Relaxed structures: SnGeSe4

In SnGeSe4, every Ge atom was replaced by Zr or Mo. Each began in the structure of SnGeSe4, and the atoms and the lattice relaxed within its symmetry.

SnGeSe4 (I-4), relaxed in PBEsol (VASP):
{"group": "I-4", "cell": {"a": 5.824, "c": 10.109}, "sites": [["Ge", "2c", 0, 0.5, 0.25], ["Se", "8g", 0.2265, 0.2367, 0.3724], ["Sn", "2a", 0, 0, 0]]}

SnGeSe4 (I-4), relaxed in LDA (GPAW):
{"group": "I-4", "cell": {"a": 5.56, "c": 10.336}, "sites": [["Ge", "2c", 0, 0.5, 0.25], ["Se", "8g", 0.2222, 0.7748, 0.627], ["Sn", "2a", 0, 0, 0]]}

SnGeSe4 (I-4), relaxed in MS2 (VASP):
{"group": "I-4", "cell": {"a": 6.104, "c": 9.822}, "sites": [["Ge", "2c", 0, 0.5, 0.25], ["Se", "8g", 0.2295, 0.2563, 0.3722], ["Sn", "2a", 0, 0, 0]]}

SnZrSe4 (I-4), relaxed in PBEsol (VASP):
{"group": "I-4", "cell": {"a": 5.777, "c": 10.917}, "sites": [["Se", "8g", 0.2244, 0.7437, 0.63], ["Sn", "2a", 0, 0, 0], ["Zr", "2c", 0, 0.5, 0.25]]}

SnZrSe4 (I-4), relaxed in LDA (GPAW):
{"group": "I-4", "cell": {"a": 5.565, "c": 10.963}, "sites": [["Se", "8g", 0.2122, 0.7458, 0.6291], ["Sn", "2a", 0, 0, 0], ["Zr", "2c", 0, 0.5, 0.25]]}

SnZrSe4 (I-4), relaxed in MS2 (VASP):
{"group": "I-4", "cell": {"a": 6.037, "c": 10.783}, "sites": [["Se", "8g", 0.2433, 0.2559, 0.871], ["Sn", "2a", 0, 0, 0], ["Zr", "2c", 0, 0.5, 0.25]]}

SnMoSe4 (I-4), unstable to distortion according to a learned potential, relaxed in LDA (GPAW):
{"group": "I-4", "cell": {"a": 5.546, "c": 10.916}, "sites": [["Mo", "2c", 0, 0.5, 0.25], ["Se", "8g", 0.1959, 0.2161, 0.3697], ["Sn", "2a", 0, 0, 0]]}

SnMoSe4 (I-4), unstable to distortion according to a learned potential, relaxed in MS2 (VASP):
{"group": "I-4", "cell": {"a": 5.78, "c": 11.192}, "sites": [["Mo", "2c", 0, 0.5, 0.25], ["Se", "8g", 0.2099, 0.2399, 0.3689], ["Sn", "2a", 0, 0, 0]]}

SnZrSe4 (I-4), held on the lattice of SnGeSe4, relaxed in PBEsol (VASP):
{"group": "I-4", "cell": {"a": 5.825, "c": 10.106}, "sites": [["Se", "8g", 0.2161, 0.7418, 0.6319], ["Sn", "2a", 0, 0, 0], ["Zr", "2c", 0, 0.5, 0.25]]}

SnZrSe4 (I-4), held on the lattice of SnGeSe4, relaxed in LDA (GPAW):
{"group": "I-4", "cell": {"a": 5.559, "c": 10.338}, "sites": [["Se", "8g", 0.2024, 0.7448, 0.6303], ["Sn", "2a", 0, 0, 0], ["Zr", "2c", 0, 0.5, 0.25]]}

SnZrSe4 (I-4), held on the lattice of SnGeSe4, relaxed in MS2 (VASP):
{"group": "I-4", "cell": {"a": 6.103, "c": 9.823}, "sites": [["Se", "8g", 0.2351, 0.7417, 0.6307], ["Sn", "2a", 0, 0, 0], ["Zr", "2c", 0, 0.5, 0.25]]}
